Relaxed structures: SrMg11Ni

One point defect at a time was put into SrMg11Ni: Mg vacancy (next to 12 Mg, 1 Ni and 1 Sr); Ni vacancy; Mg-on-Ni antisite. The perfect cell has 52 atoms. Its lattice was held, and the atoms relaxed.

SrMg11Ni (C2/m), relaxed in r2SCAN:
{"group": "C2/m", "cell": {"a": 5.691, "b": 14.425, "c": 7.766, "beta": 110.03}, "sites": [["Mg", "2c", 0, 0, 0.5], ["Mg", "4e", 0.25, 0.25, 0], ["Mg", "8j", 0.0958, 0.3952, 0.232], ["Mg", "8j", 0.1884, 0.171, 0.3631], ["Ni", "2d", 0, 0.5, 0.5], ["Sr", "2a", 0, 0, 0]]}

SrMg11Ni (C2/m), relaxed in PBEsol:
{"group": "C2/m", "cell": {"a": 5.672, "b": 14.363, "c": 7.721, "beta": 110.03}, "sites": [["Mg", "2c", 0, 0, 0.5], ["Mg", "4e", 0.25, 0.25, 0], ["Mg", "8j", 0.095, 0.3958, 0.2304], ["Mg", "8j", 0.1892, 0.1701, 0.3631], ["Ni", "2d", 0, 0.5, 0.5], ["Sr", "2a", 0, 0, 0]]}

A neutral Mg vacancy (next to 12 Mg, 1 Ni and 1 Sr) in SrMg11Ni (C2/m), 52-atom cell, relaxed in r2SCAN:
51
Lattice="11.3808 0 -0.0741 -5.4573 7.2127 7.3319 -5.4573 -7.2127 7.3319" pbc="T T T"
Mg 8.512 -1.504 1.634
Mg 2.768 -1.395 1.649
Mg 8.607 1.496 1.606
Mg 0.165 -2.463 2.649
Mg 5.803 -2.403 2.581
Mg 0.683 2.185 2.599
Mg 6.017 2.471 2.641
Mg 4.33 0.101 3.549
Ni 7.255 0.053 3.553
Mg -1.231 0.002 3.657
Ni 1.569 -0.144 3.795
Mg -2.676 -2.492 4.645
Mg 2.986 -2.452 4.593
Mg -2.7 2.459 4.658
Mg 3.028 2.51 4.673
Mg 6.017 -1.51 5.51
Mg 0.294 -1.571 5.649
Mg 0.343 1.484 5.623
Mg 6 1.507 5.558
Mg -3.935 -3.658 7.276
Mg 4.603 -3.664 7.256
Mg 1.732 -3.639 7.281
Sr -2.591 -0.011 7.294
Sr 3.115 -0.029 7.259
Mg -4.01 3.627 7.315
Mg -1.169 3.616 7.303
Mg 1.677 3.615 7.302
Mg 4.53 3.614 7.277
Mg -1.126 -3.762 7.385
Mg -5.449 -1.55 8.97
Mg 0.205 -1.549 8.953
Mg -5.489 1.495 9.009
Mg 0.183 1.486 8.961
Mg 3.243 -2.48 9.882
Mg -2.472 2.449 9.944
Mg 3.216 2.463 9.873
Mg -2.432 -2.449 9.961
Ni -6.735 -0.078 10.907
Ni -1.035 -0.027 10.936
Mg 1.795 -0.023 10.886
Mg -3.907 -0.025 10.964
Mg -5.298 -2.587 11.895
Mg 0.341 -2.467 11.922
Mg 0.393 2.48 11.883
Mg -5.273 2.467 11.973
Mg -7.94 1.493 12.841
Mg -7.953 -1.545 12.883
Mg -2.298 -1.513 12.92
Mg -2.262 1.496 12.878
Sr 0.513 -0.018 14.499
Sr -5.173 -0.008 14.6

A neutral Mg vacancy (next to 12 Mg, 1 Ni and 1 Sr) in SrMg11Ni (C2/m), 52-atom cell, relaxed in PBEsol:
51
Lattice="11.343 0.0001 -0.069 -5.4362 7.1815 7.2871 -5.4364 -7.1816 7.2871" pbc="T T T"
Mg 8.488 -1.486 1.634
Mg 2.735 -1.242 1.579
Mg 8.58 1.481 1.591
Mg 0.905 2.051 2.533
Mg 0.205 -2.432 2.641
Mg 5.782 -2.365 2.565
Mg 6.011 2.44 2.639
Mg 4.323 0.12 3.534
Mg -1.193 0.018 3.627
Ni 7.262 0.056 3.563
Ni 1.591 -0.174 3.821
Mg 2.977 -2.429 4.549
Mg -2.659 -2.467 4.622
Mg -2.691 2.441 4.639
Mg 3.059 2.514 4.685
Mg 6.002 -1.49 5.487
Mg 0.28 -1.573 5.648
Mg 0.361 1.474 5.6
Mg 5.991 1.497 5.56
Mg 4.582 -3.652 7.208
Mg -3.929 -3.626 7.22
Mg 1.719 -3.633 7.237
Sr -2.583 -0.007 7.249
Sr 3.096 -0.029 7.211
Mg -3.987 3.638 7.28
Mg -1.157 3.625 7.273
Mg 1.679 3.6 7.278
Mg 4.525 3.62 7.254
Mg -1.13 -3.82 7.405
Mg -5.451 -1.514 8.883
Mg 0.189 -1.541 8.889
Mg -5.468 1.491 8.933
Mg 0.176 1.467 8.891
Mg 3.219 -2.457 9.816
Mg 3.217 2.423 9.834
Mg -2.44 -2.43 9.901
Mg -2.468 2.415 9.876
Ni -6.734 -0.062 10.821
Mg 1.772 -0.024 10.826
Mg -3.923 -0.032 10.902
Ni -1.048 -0.028 10.864
Mg -5.282 -2.613 11.789
Mg 0.374 2.468 11.801
Mg 0.332 -2.453 11.851
Mg -5.297 2.44 11.9
Mg -7.915 -1.533 12.801
Mg -2.3 -1.504 12.845
Mg -7.934 1.452 12.812
Mg -2.271 1.485 12.799
Sr 0.466 -0.022 14.37
Sr -5.135 -0.018 14.501

A neutral Ni vacancy in SrMg11Ni (C2/m), 52-atom cell, relaxed in r2SCAN:
{"group": "C2/m", "cell": {"a": 18.28, "b": 14.425, "c": 11.381, "beta": 127.03}, "sites": [["Mg", "2a", 0, 0, 0], ["Mg", "2c", 0, 0, 0.5], ["Mg", "4e", 0.25, 0.25, 0], ["Mg", "4f", 0.25, 0.25, 0.5], ["Mg", "4i", 0.0022, 0.5, 0.2438], ["Mg", "8j", 0.0675, 0.3276, 0.188], ["Mg", "8j", 0.069, 0.1706, 0.941], ["Mg", "8j", 0.0693, 0.1696, 0.4417], ["Mg", "8j", 0.0723, 0.3203, 0.7057], ["Mg", "8j", 0.1324, 0.392, 0.5165], ["Mg", "8j", 0.1332, 0.1053, 0.2677], ["Mg", "8j", 0.1347, 0.1035, 0.7698], ["Mg", "8j", 0.135, 0.3959, 0.0206], ["Mg", "8j", 0.2499, 0.2505, 0.75], ["Ni", "2b", 0, 0.5, 0], ["Ni", "4i", 0.0005, 0, 0.2505], ["Sr", "4i", 0.2479, 0, 0.1227], ["Sr", "4i", 0.2487, 0.5, 0.3765]]}

A neutral Ni vacancy in SrMg11Ni (C2/m), 52-atom cell, relaxed in PBEsol:
{"group": "C2/m", "cell": {"a": 18.183, "b": 14.363, "c": 11.343, "beta": 127.07}, "sites": [["Mg", "2a", 0, 0, 0], ["Mg", "2c", 0, 0, 0.5], ["Mg", "4e", 0.25, 0.25, 0], ["Mg", "4f", 0.25, 0.25, 0.5], ["Mg", "4i", 0.002, 0.5, 0.244], ["Mg", "8j", 0.0675, 0.3282, 0.1876], ["Mg", "8j", 0.0689, 0.1696, 0.9403], ["Mg", "8j", 0.0694, 0.1687, 0.4413], ["Mg", "8j", 0.0722, 0.3211, 0.7054], ["Mg", "8j", 0.1329, 0.3928, 0.5177], ["Mg", "8j", 0.1342, 0.1046, 0.2686], ["Mg", "8j", 0.1355, 0.1031, 0.7703], ["Mg", "8j", 0.1358, 0.3965, 0.0217], ["Mg", "8j", 0.25, 0.2495, 0.25], ["Ni", "2b", 0, 0.5, 0], ["Ni", "4i", 0.0003, 0, 0.2504], ["Sr", "4i", 0.2479, 0, 0.1224], ["Sr", "4i", 0.2486, 0.5, 0.3763]]}

A neutral Mg-on-Ni antisite in SrMg11Ni (C2/m), 52-atom cell, relaxed in r2SCAN:
{"group": "C2/m", "cell": {"a": 18.28, "b": 14.425, "c": 11.381, "beta": 127.03}, "sites": [["Mg", "2a", 0, 0, 0], ["Mg", "2c", 0, 0, 0.5], ["Mg", "2d", 0, 0.5, 0.5], ["Mg", "4e", 0.25, 0.25, 0], ["Mg", "4f", 0.25, 0.25, 0.5], ["Mg", "4i", 0.0078, 0.5, 0.2417], ["Mg", "8j", 0.0686, 0.326, 0.1873], ["Mg", "8j", 0.0691, 0.1703, 0.4423], ["Mg", "8j", 0.0693, 0.1705, 0.942], ["Mg", "8j", 0.0712, 0.3223, 0.7003], ["Mg", "8j", 0.133, 0.1051, 0.2691], ["Mg", "8j", 0.1341, 0.3955, 0.0182], ["Mg", "8j", 0.1341, 0.104, 0.7708], ["Mg", "8j", 0.1406, 0.3899, 0.5151], ["Mg", "8j", 0.2499, 0.2505, 0.2495], ["Ni", "2b", 0, 0.5, 0], ["Ni", "4i", 0.0007, 0, 0.2513], ["Sr", "4i", 0.2488, 0.5, 0.8715], ["Sr", "4i", 0.2489, 0, 0.627]]}

A neutral Mg-on-Ni antisite in SrMg11Ni (C2/m), 52-atom cell, relaxed in PBEsol:
{"group": "C2/m", "cell": {"a": 18.183, "b": 14.363, "c": 11.343, "beta": 127.07}, "sites": [["Mg", "2a", 0, 0, 0], ["Mg", "2c", 0, 0, 0.5], ["Mg", "2d", 0, 0.5, 0.5], ["Mg", "4e", 0.25, 0.25, 0], ["Mg", "4f", 0.25, 0.25, 0.5], ["Mg", "4i", 0.0082, 0.5, 0.2419], ["Mg", "8j", 0.0686, 0.3263, 0.1867], ["Mg", "8j", 0.0692, 0.1694, 0.4419], ["Mg", "8j", 0.0694, 0.1696, 0.9414], ["Mg", "8j", 0.0712, 0.3227, 0.7007], ["Mg", "8j", 0.1337, 0.1045, 0.2697], ["Mg", "8j", 0.1348, 0.3961, 0.0191], ["Mg", "8j", 0.135, 0.1035, 0.7715], ["Mg", "8j", 0.1413, 0.3905, 0.5159], ["Mg", "8j", 0.2499, 0.2506, 0.2495], ["Ni", "2b", 0, 0.5, 0], ["Ni", "4i", 0.0005, 0, 0.2511], ["Sr", "4i", 0.2487, 0.5, 0.8715], ["Sr", "4i", 0.249, 0, 0.627]]}
